Relaxed structures: Cd4HgSeTe4

In Cd4HgSeTe4, a fraction x of the Cd atoms was replaced by Mg. Every composition used one cell of 10 atoms with 4 of these sites, and the atoms and the lattice relaxed.

Cd4HgSeTe4 (Imm2), relaxed in PBEsol (our DFT code):
{"group": "Imm2", "cell": {"a": 4.55, "b": 22.706, "c": 6.387}, "sites": [["Cd", "4d", 0, 0.0936, 0.0056], ["Cd", "4d", 0, 0.2991, 0.0053], ["Hg", "2b", 0, 0.5, 0.9801], ["Se", "2a", 0, 0, 0.2499], ["Te", "4d", 0, 0.197, 0.2499], ["Te", "4d", 0, 0.402, 0.2492]]}

Cd4HgSeTe4 (Imm2), relaxed in r2SCAN (our DFT code):
{"group": "Imm2", "cell": {"a": 4.594, "b": 22.938, "c": 6.452}, "sites": [["Cd", "4d", 0, 0.0935, 0.006], ["Cd", "4d", 0, 0.2992, 0.0049], ["Hg", "2b", 0, 0.5, 0.9812], ["Se", "2a", 0, 0, 0.2498], ["Te", "4d", 0, 0.1971, 0.2494], ["Te", "4d", 0, 0.402, 0.2493]]}

Cd4HgSeTe4 (Imm2), relaxed in MS1 (VASP):
{"group": "Imm2", "cell": {"a": 4.582, "b": 22.903, "c": 6.449}, "sites": [["Cd", "4d", 0, 0.0936, 0.0051], ["Cd", "4d", 0, 0.2991, 0.0045], ["Hg", "2b", 0, 0.5, 0.986], ["Se", "2a", 0, 0, 0.2518], ["Te", "4d", 0, 0.1972, 0.2487], ["Te", "4d", 0, 0.4022, 0.2478]]}

MgCd3HgSeTe4 (Cm), relaxed in PBEsol (our DFT code):
{"group": "Cm", "cell": {"a": 23.541, "b": 4.544, "c": 6.374, "beta": 105.69}, "sites": [["Cd", "2a", 0.0941, 0, 0.0998], ["Cd", "2a", 0.2988, 0, 0.3038], ["Cd", "2a", 0.4062, 0.5, 0.9124], ["Hg", "2a", 0.0003, 0.5, 0.481], ["Mg", "2a", 0.2006, 0.5, 0.7038], ["Se", "2a", 0.0001, 0, 0.2499], ["Te", "2a", 0.0989, 0.5, 0.8474], ["Te", "2a", 0.1971, 0, 0.4512], ["Te", "2a", 0.302, 0.5, 0.05], ["Te", "2a", 0.402, 0, 0.6508]]}

MgCd3HgSeTe4 (Cm), relaxed in r2SCAN (our DFT code):
{"group": "Cm", "cell": {"a": 23.742, "b": 4.584, "c": 6.435, "beta": 105.72}, "sites": [["Cd", "2a", 0.0942, 0, 0.0879], ["Cd", "2a", 0.2986, 0, 0.2945], ["Cd", "2a", 0.406, 0.5, 0.8992], ["Hg", "2a", 0.0006, 0.5, 0.5186], ["Mg", "2a", 0.2004, 0.5, 0.6982], ["Se", "2a", 0.0002, 0, 0.7511], ["Te", "2a", 0.0995, 0.5, 0.3515], ["Te", "2a", 0.1972, 0, 0.9407], ["Te", "2a", 0.3013, 0.5, 0.5549], ["Te", "2a", 0.402, 0, 0.1535]]}

Mg2Cd2HgSeTe4 (Cm), relaxed in PBEsol (our DFT code):
{"group": "Cm", "cell": {"a": 23.515, "b": 4.537, "c": 6.343, "beta": 105.63}, "sites": [["Cd", "2a", 0.2009, 0.5, 0.7045], ["Cd", "2a", 0.4062, 0.5, 0.9114], ["Hg", "2a", 0.0012, 0.5, 0.4835], ["Mg", "2a", 0.0922, 0, 0.1013], ["Mg", "2a", 0.299, 0, 0.3022], ["Se", "2a", 0.0007, 0, 0.2488], ["Te", "2a", 0.0987, 0.5, 0.8538], ["Te", "2a", 0.1967, 0, 0.4412], ["Te", "2a", 0.3029, 0.5, 0.0556], ["Te", "2a", 0.4015, 0, 0.6477]]}

Mg2Cd2HgSeTe4 (Cm), relaxed in r2SCAN (our DFT code):
{"group": "Cm", "cell": {"a": 23.666, "b": 4.572, "c": 6.396, "beta": 105.57}, "sites": [["Cd", "2a", 0.2006, 0.5, 0.7042], ["Cd", "2a", 0.4064, 0.5, 0.9123], ["Hg", "2a", 0.0011, 0.5, 0.4842], ["Mg", "2a", 0.0927, 0, 0.1019], ["Mg", "2a", 0.299, 0, 0.3012], ["Se", "2a", 0.0015, 0, 0.2473], ["Te", "2a", 0.0983, 0.5, 0.8558], ["Te", "2a", 0.1969, 0, 0.4398], ["Te", "2a", 0.3027, 0.5, 0.0573], ["Te", "2a", 0.4007, 0, 0.6461]]}

Mg2Cd2HgSeTe4 (Cm), relaxed in MS1 (VASP):
{"group": "Cm", "cell": {"a": 23.684, "b": 4.576, "c": 6.391, "beta": 105.56}, "sites": [["Cd", "2a", 0.2006, 0.5, 0.7027], ["Cd", "2a", 0.4061, 0.5, 0.9114], ["Hg", "2a", 0.0013, 0.5, 0.4893], ["Mg", "2a", 0.0921, 0, 0.1017], ["Mg", "2a", 0.2993, 0, 0.3008], ["Se", "2a", 0.0011, 0, 0.2498], ["Te", "2a", 0.0983, 0.5, 0.8532], ["Te", "2a", 0.197, 0, 0.44], ["Te", "2a", 0.3025, 0.5, 0.0544], ["Te", "2a", 0.4016, 0, 0.6468]]}

Mg3CdHgSeTe4 (Cm), relaxed in r2SCAN (our DFT code):
{"group": "Cm", "cell": {"a": 23.61, "b": 4.557, "c": 6.363, "beta": 105.63}, "sites": [["Cd", "2a", 0.2013, 0.5, 0.7048], ["Hg", "2a", 0.4995, 0, 0.4837], ["Mg", "2a", 0.0922, 0, 0.1013], ["Mg", "2a", 0.2997, 0, 0.3019], ["Mg", "2a", 0.4074, 0.5, 0.9157], ["Se", "2a", 0.4997, 0.5, 0.2412], ["Te", "2a", 0.0981, 0.5, 0.853], ["Te", "2a", 0.197, 0, 0.4377], ["Te", "2a", 0.3045, 0.5, 0.0561], ["Te", "2a", 0.4004, 0, 0.6547]]}

Mg4HgSeTe4 (Imm2), relaxed in PBEsol (our DFT code):
{"group": "Imm2", "cell": {"a": 4.515, "b": 22.563, "c": 6.318}, "sites": [["Hg", "2b", 0, 0.5, 0.0159], ["Mg", "4d", 0, 0.0926, 0.9907], ["Mg", "4d", 0, 0.2992, 0.9982], ["Se", "2a", 0, 0, 0.7548], ["Te", "4d", 0, 0.197, 0.7529], ["Te", "4d", 0, 0.4008, 0.7478]]}

Mg4HgSeTe4 (Imm2), relaxed in r2SCAN (our DFT code):
{"group": "Imm2", "cell": {"a": 4.54, "b": 22.639, "c": 6.36}, "sites": [["Hg", "2b", 0, 0.5, 0.9849], ["Mg", "4d", 0, 0.093, 0.0093], ["Mg", "4d", 0, 0.2992, 0.0015], ["Se", "2a", 0, 0, 0.2408], ["Te", "4d", 0, 0.1972, 0.2481], ["Te", "4d", 0, 0.4003, 0.2534]]}

Mg4HgSeTe4 (Imm2), relaxed in MS1 (VASP):
{"group": "Imm2", "cell": {"a": 4.558, "b": 22.705, "c": 6.366}, "sites": [["Hg", "2b", 0, 0.5, 0.99], ["Mg", "4d", 0, 0.0924, 0.0095], ["Mg", "4d", 0, 0.2995, 0], ["Se", "2a", 0, 0, 0.2445], ["Te", "4d", 0, 0.1972, 0.2463], ["Te", "4d", 0, 0.401, 0.252]]}
